Computed properties of Sr2NiSO6 (I4/m)

This crystal was built from Sr2NiTeO6 (C2/m) by replacing Te by S.

Method
VASP relaxed the cell in r2SCAN, with PBE PAW potentials (O, S, Ni, Sr_sv), a 520 eV cutoff, Gaussian smearing of 0.02 eV. That geometry also served for the hybrid HSE06 (VASP). A copy was also relaxed with PBEsol (VASP).

Computing times, on virtual CPUs of a shared Intel Xeon server
Method | k-points | One run
r2SCAN (VASP) | 7×7×7 | not given
r2SCAN (GPAW) | 7×7×7 | 17 min on 8 CPUs
PBEsol (VASP) | 7×7×7 | not given
r2SCAN+rVV10 (VASP) | 7×7×7 | not given
HSE06 (VASP) | 4×4×4 | not given
One run is the wall time to compute the 10-atom cell from scratch, at fixed geometry with those k-points, plus any analysis of its bands, orbitals and charges, which differs between methods.

The formation energy's elemental references include the S8 molecule. Bulk Sr2NiSO6 was computed with parallel spins. At its relaxed geometry under PBEsol, one antiparallel start ends within 15 meV per magnetic atom, so the true order is left open.

Structure
data_Sr2NiSO6
_symmetry_space_group_name_H-M 'I4/m'
_symmetry_Int_Tables_number 87
_cell_length_a 5.32
_cell_length_b 5.32
_cell_length_c 7.55
_cell_angle_alpha 90
_cell_angle_beta 90
_cell_angle_gamma 90
loop_
_atom_site_label
_atom_site_fract_x
_atom_site_fract_y
_atom_site_fract_z
O1 0.2644 0.2865 0
O2 0 0 0.2756
Ni1 0 0 0
Sr1 0 0.5 0.25
S1 0 0 0.5

Ni has 6 O at 2.07 to 2.08 Å; S has 6 O at 1.69 Å.

Properties
Property | Method and value
Band gap (eV) | r2SCAN gives 0.89, HSE06 gives 2.76, PBEsol gives 0.00
Formation energy (eV/atom) | r2SCAN gives −1.972, PBEsol gives −1.800
Spin moment per atom (μB) | r2SCAN gives 0.20, HSE06 gives 0.20, PBEsol gives 0.20
Volume per atom (Å³) | r2SCAN gives 10.68, PBEsol gives 10.61

In r2SCAN the valence edge is mainly O p; the conduction edge is mainly Ni d. In GPAW, r2SCAN gives a band gap of 1.05 eV. LDA+U in the program GPAW has no result, as it failed a test of convergence.

Stability
The machine-learned potential SevenNet-0+D3(BJ) relaxes the crystal into a higher symmetry, or very nearly so.